Relaxed structures: Sr2SeSO2

The Se and S atoms of Sr2SeSO2 were arranged in different patterns on the sites that they share. All patterns used one cell of 24 atoms with 8 of these sites, and the atoms and the lattice relaxed.

Sr2SeSO2 (Pm), relaxed in PBEsol (VASP) (doubtful: the cells may differ in a second way, such as a distortion that only some of them made, so their differences needn't come from the stated change):
{"group": "Pm", "cell": {"a": 4.547, "b": 4.573, "c": 6.171, "beta": 103.77}, "sites": [["O", "1a", 0.2772, 0, 0.0506], ["O", "1b", 0.7591, 0.5, 0.5625], ["S", "1a", 0.6247, 0, 0.99], ["Se", "1b", 0.1457, 0.5, 0.5001], ["Sr", "1a", 0.5913, 0, 0.4546], ["Sr", "1b", 0.0527, 0.5, 0.9669]]}

Sr2SeSO2 (Cm), relaxed in PBEsol (VASP) (doubtful: the cells may differ in a second way, such as a distortion that only some of them made, so their differences needn't come from the stated change):
{"group": "Cm", "cell": {"a": 8.801, "b": 4.112, "c": 7.592, "beta": 112.55}, "sites": [["O", "2a", 0.0978, 0.5, 0.2242], ["O", "2a", 0.1219, 0, 0.7329], ["S", "2a", 0.3176, 0, 0.7398], ["Se", "2a", 0.3153, 0.5, 0.2437], ["Sr", "2a", 0.0487, 0, 0.0169], ["Sr", "2a", 0.0618, 0.5, 0.5302]]}
